Computed properties of In2Ge2O5 (P-3m1)

This crystal was derived from Sc2Ge2O5 (P-3m1; itself made from Ge2Sb2Te5 by substitution) by replacing Sc by Lu, then replacing Lu by In.

We optimised the atoms and lattice with plane-wave rVV10 in our DFT code, keeping the symmetry. We then ran the hybrid HSE06@PBE (GPAW) and r2SCAN (our DFT code) on the result.

Computing times, on virtual CPUs of a shared Intel Xeon (Granite Rapids) server
Method | k-points | One run
rVV10 (our DFT code) | 8×8×2 | 27 s on 1 CPU
r2SCAN (our DFT code) | 8×8×2 | 22 s on 1 CPU
HSE06@PBE (GPAW) | 5×5×1 | not given
One run is the wall time to compute the 9-atom cell from scratch, at fixed geometry with those k-points, plus any analysis of its bands, orbitals and charges, which differs between methods.

A machine-learned potential finds that this structure, once disturbed, distorts and gains at least 243 meV per atom. The HSE06@PBE k-mesh misses a band edge, which was reached by a step of 0.09 eV along the rVV10 bands. In r2SCAN, the valence edge lies off the points of symmetry and was only roughly located, which at times puts the hole mass 10% or more off. The geometry comes from the rVV10 functional, which tends to make lattice constants too large, by up to about 3%.

Property | Method and value
Band gap (eV) | rVV10 gives 0.33, HSE06@PBE gives 1.10, r2SCAN gives 0.51
Formation energy (eV/atom) | rVV10 gives −1.219
Volume per atom (Å³) | rVV10 gives 13.96
Harmonic-mean electron mass (m_e) | rVV10 gives 0.161, r2SCAN gives 0.201
Harmonic-mean hole mass (m_e) | r2SCAN gives 1.21
Highest TO phonon at Γ (cm⁻¹) | rVV10 gives 463

In rVV10 the valence edge is mainly O p and Ge s.

At 0 K, rVV10 finds it unstable, with imaginary vibration at the zone centre (down to 184i cm⁻¹).

The crystal is trigonal (P-3m1). Its primitive cell in POSCAR format:
In2Ge2O5
1.0
3.3902 0 0
-1.6951 2.936 0
0 0 12.6211
O In Ge
5 2 2
Direct
0 0 0
0.6667 0.3333 0.7782
0.3333 0.6667 0.2218
0.3333 0.6667 0.5974
0.6667 0.3333 0.4026
0 0 0.6598
0 0 0.3402
0.3333 0.6667 0.8889
0.6667 0.3333 0.1111

In has 6 O at 2.11 to 2.46 Å; Ge has 6 O at 2.41 Å.